Relaxed structures: UCrO4

Films of UCrO4 with (001) faces were cut to different thicknesses. Each has the bulk's composition, and bare surfaces. Indices refer to the conventional cell of the ordered crystal (P21/c). On the tetragonal axes of the simpler crystal in which Cr and U aren't told apart, (001) is of the type {101}. The in-plane lattice was held at the bulk's, and all atoms relaxed.

UCrO4 (P21/c), spin-polarized, relaxed in PBEsol:
{"group": "P2_1/c", "cell": {"a": 5.597, "b": 4.893, "c": 5.762, "beta": 112.32}, "sites": [["Cr", "2d", 0.5, 0, 0.5], ["O", "4e", 0.164, 0.663, 0.8749], ["O", "4e", 0.3622, 0.1996, 0.1652], ["U", "2a", 0, 0, 0]]}

The (001) surface of UCrO4 (P21/c), 5.3 Å film, spin-polarized, relaxed in PBEsol:
12
Lattice="5.5972 0 0 0 4.893 0 0 0 17.4265" pbc="T T F"
O 4.65 3.345 6.731
O 1.763 3.847 6.804
U 3.402 4.815 7.32
Cr 0.538 2.594 7.591
O 5.07 0.985 8.068
O 2.173 1.54 8.105
O 3.55 3.986 9.321
O 0.653 3.432 9.358
Cr 5.186 0.147 9.836
U 2.321 2.369 10.107
O 3.96 1.4 10.623
O 1.073 0.898 10.695

The (001) surface of UCrO4 (P21/c), 8.0 Å film, spin-polarized, relaxed in PBEsol:
18
Lattice="5.5972 0 0 0 4.893 0 0 0 20.0915" pbc="T T F"
O 4.652 3.337 6.727
O 1.801 3.878 6.856
U 3.446 4.875 7.309
Cr 0.525 2.603 7.587
O 2.149 1.563 8.079
O 5.056 0.98 8.216
O 0.576 3.409 9.314
O 3.497 4.098 9.318
Cr 5.113 0 10.046
U 2.315 2.447 10.046
O 1.132 0.795 10.773
O 4.054 1.484 10.778
O 5.17 3.913 11.875
O 2.48 3.33 12.012
Cr 4.104 2.29 12.505
U 1.183 0.018 12.782
O 2.828 1.015 13.236
O 5.574 1.556 13.364

The (001) surface of UCrO4 (P21/c), 10.7 Å film, spin-polarized, relaxed in PBEsol:
24
Lattice="5.5972 0 0 0 4.893 0 0 0 22.7566" pbc="T T F"
O 4.656 3.335 6.736
O 1.797 3.86 6.854
U 3.438 4.867 7.305
Cr 0.517 2.609 7.615
O 2.12 1.535 8.049
O 5.012 1.008 8.259
O 0.607 3.398 9.338
O 3.484 4.103 9.326
U 2.373 2.385 10.024
Cr 5.087 4.89 10.07
O 1.116 0.79 10.764
O 4.041 1.471 10.923
O 5.091 3.917 11.834
O 2.419 3.236 11.993
Cr 4.045 2.444 12.687
U 1.162 4.832 12.733
O 2.928 0.951 13.419
O 0.051 1.656 13.431
O 4.12 3.455 14.498
O 1.414 3.982 14.707
Cr 3.018 0.163 15.141
U 0.097 2.42 15.451
O 1.738 1.413 15.903
O 4.476 0.888 16.021
